Relaxed structures: Mo2VTe6

In Mo2VTe6, every V atom was replaced by Ti, Nb or W. Each began in the structure of Mo2VTe6, and the atoms and the lattice relaxed within its symmetry.

Mo2VTe6 (C2/m), spin-polarized, relaxed in r2SCAN+rVV10 (VASP):
{"group": "C2/m", "cell": {"a": 17.609, "b": 3.449, "c": 8.176, "beta": 107.31}, "sites": [["Mo", "4i", 0.1895, 0.5, 0.3906], ["Te", "4i", 0.0179, 0.5, 0.2645], ["Te", "4i", 0.1576, 0, 0.6136], ["Te", "4i", 0.1652, 0, 0.1072], ["V", "2a", 0, 0, 0]]}

Mo2TiTe6 (C2/m), unstable to distortion according to a learned potential, relaxed in rev-vdW-DF2 (VASP):
{"group": "C2/m", "cell": {"a": 17.59, "b": 3.571, "c": 8.107, "beta": 112.48}, "sites": [["Mo", "4i", 0.1839, 0.5, 0.3727], ["Te", "4i", 0.006, 0.5, 0.2592], ["Te", "4i", 0.1596, 0, 0.6022], ["Te", "4i", 0.1688, 0, 0.0955], ["Ti", "2a", 0, 0, 0]]}

Mo2TiTe6 (C2/m), unstable to distortion according to a learned potential, relaxed in r2SCAN+rVV10 (VASP):
{"group": "C2/m", "cell": {"a": 17.785, "b": 3.587, "c": 8.213, "beta": 112.54}, "sites": [["Mo", "4i", 0.1857, 0.5, 0.3774], ["Te", "4i", 0.0082, 0.5, 0.2567], ["Te", "4i", 0.1603, 0, 0.5995], ["Te", "4i", 0.1677, 0, 0.1026], ["Ti", "2a", 0, 0, 0]]}

Mo2NbTe6 (C2/m), unstable to distortion according to a learned potential, relaxed in rev-vdW-DF2 (VASP):
{"group": "C2/m", "cell": {"a": 17.547, "b": 3.55, "c": 8.212, "beta": 113.98}, "sites": [["Mo", "4i", 0.1794, 0.5, 0.3603], ["Nb", "2a", 0, 0, 0], ["Te", "4i", 0.0027, 0.5, 0.2625], ["Te", "4i", 0.1614, 0, 0.5964], ["Te", "4i", 0.1716, 0, 0.091]]}

Mo2NbTe6 (C2/m), unstable to distortion according to a learned potential, relaxed in r2SCAN+rVV10 (VASP):
{"group": "C2/m", "cell": {"a": 17.731, "b": 3.567, "c": 8.293, "beta": 113.82}, "sites": [["Mo", "4i", 0.1819, 0.5, 0.3669], ["Nb", "2a", 0, 0, 0], ["Te", "4i", 0.0053, 0.5, 0.2605], ["Te", "4i", 0.1622, 0, 0.5958], ["Te", "4i", 0.1702, 0, 0.0974]]}

Mo2WTe6 (C2/m), unstable to distortion according to a learned potential, relaxed in rev-vdW-DF2 (VASP):
{"group": "C2/m", "cell": {"a": 17.502, "b": 3.515, "c": 8.161, "beta": 109.88}, "sites": [["Mo", "4i", 0.1891, 0.5, 0.3908], ["Te", "4i", 0.013, 0.5, 0.2643], ["Te", "4i", 0.158, 0, 0.6135], ["Te", "4i", 0.1656, 0, 0.1021], ["W", "2a", 0, 0, 0]]}

Mo2WTe6 (C2/m), unstable to distortion according to a learned potential, relaxed in r2SCAN+rVV10 (VASP):
{"group": "C2/m", "cell": {"a": 17.673, "b": 3.53, "c": 8.23, "beta": 110.5}, "sites": [["Mo", "4i", 0.1894, 0.5, 0.3916], ["Te", "4i", 0.0137, 0.5, 0.2605], ["Te", "4i", 0.1595, 0, 0.61], ["Te", "4i", 0.1639, 0, 0.1039], ["W", "2a", 0, 0, 0]]}

Mo2NbTe6 (C2/m), held on the lattice of Mo2VTe6, spin-polarized, relaxed in rev-vdW-DF2 (VASP):
{"group": "C2/m", "cell": {"a": 17.469, "b": 3.451, "c": 8.107, "beta": 107.97}, "sites": [["Mo", "4i", 0.1879, 0.5, 0.3842], ["Nb", "2a", 0, 0, 0], ["Te", "4i", 0.0111, 0.5, 0.2738], ["Te", "4i", 0.1588, 0, 0.6153], ["Te", "4i", 0.17, 0, 0.0977]]}

Mo2NbTe6 (C2/m), held on the lattice of Mo2VTe6, spin-polarized, relaxed in r2SCAN+rVV10 (VASP):
{"group": "C2/m", "cell": {"a": 17.602, "b": 3.45, "c": 8.173, "beta": 107.28}, "sites": [["Mo", "4i", 0.1895, 0.5, 0.3897], ["Nb", "2a", 0, 0, 0], ["Te", "4i", 0.015, 0.5, 0.2746], ["Te", "4i", 0.1589, 0, 0.6144], ["Te", "4i", 0.1689, 0, 0.1036]]}
